Relaxed structures: K2AuP

In K2AuP, every P atom was replaced by Sb or Bi. Each began in the structure of K2AuP, and the atoms and the lattice relaxed within its symmetry.

K2AuP (Cmcm), relaxed in PBEsol (VASP):
{"group": "Cmcm", "cell": {"a": 9.732, "b": 7.373, "c": 6.084}, "sites": [["Au", "4b", 0, 0.5, 0], ["K", "8g", 0.1725, 0.1457, 0.75], ["P", "4c", 0, 0.2498, 0.25]]}

K2AuP (Cmcm), relaxed in LDA (GPAW):
{"group": "Cmcm", "cell": {"a": 9.506, "b": 7.29, "c": 5.943}, "sites": [["Au", "4b", 0, 0.5, 0], ["K", "8g", 0.1722, 0.1462, 0.75], ["P", "4c", 0, 0.2434, 0.25]]}

K2AuP (Cmcm), relaxed in PBEsol+D3(BJ) (SIESTA):
{"group": "Cmcm", "cell": {"a": 9.459, "b": 7.288, "c": 5.873}, "sites": [["Au", "4b", 0, 0.5, 0], ["K", "8g", 0.1739, 0.1447, 0.75], ["P", "4c", 0, 0.2378, 0.25]]}

K2AuSb (Cmcm), relaxed in PBEsol (VASP):
{"group": "Cmcm", "cell": {"a": 10.449, "b": 7.829, "c": 6.418}, "sites": [["Au", "4b", 0, 0.5, 0], ["K", "8g", 0.171, 0.1667, 0.75], ["Sb", "4c", 0, 0.2309, 0.25]]}

K2AuSb (Cmcm), relaxed in LDA (GPAW):
{"group": "Cmcm", "cell": {"a": 10.191, "b": 7.714, "c": 6.242}, "sites": [["Au", "4b", 0, 0.5, 0], ["K", "8g", 0.1713, 0.1666, 0.75], ["Sb", "4c", 0, 0.2258, 0.25]]}

K2AuSb (Cmcm), relaxed in PBEsol+D3(BJ) (SIESTA):
{"group": "Cmcm", "cell": {"a": 10.041, "b": 7.808, "c": 6.094}, "sites": [["Au", "4b", 0, 0.5, 0], ["K", "8g", 0.1759, 0.1599, 0.75], ["Sb", "4c", 0, 0.2165, 0.25]]}

K2AuBi (Cmcm), relaxed in PBEsol (VASP):
{"group": "Cmcm", "cell": {"a": 10.66, "b": 7.86, "c": 6.554}, "sites": [["Au", "4b", 0, 0.5, 0], ["Bi", "4c", 0, 0.2213, 0.25], ["K", "8g", 0.1709, 0.1789, 0.75]]}

K2AuBi (Cmcm), relaxed in LDA (GPAW):
{"group": "Cmcm", "cell": {"a": 10.393, "b": 7.745, "c": 6.361}, "sites": [["Au", "4b", 0, 0.5, 0], ["Bi", "4c", 0, 0.2162, 0.25], ["K", "8g", 0.1714, 0.1784, 0.75]]}

K2AuBi (Cmcm), relaxed in PBEsol+D3(BJ) (SIESTA):
{"group": "Cmcm", "cell": {"a": 10.206, "b": 7.878, "c": 6.146}, "sites": [["Au", "4b", 0, 0.5, 0], ["Bi", "4c", 0, 0.2057, 0.25], ["K", "8g", 0.1779, 0.168, 0.75]]}
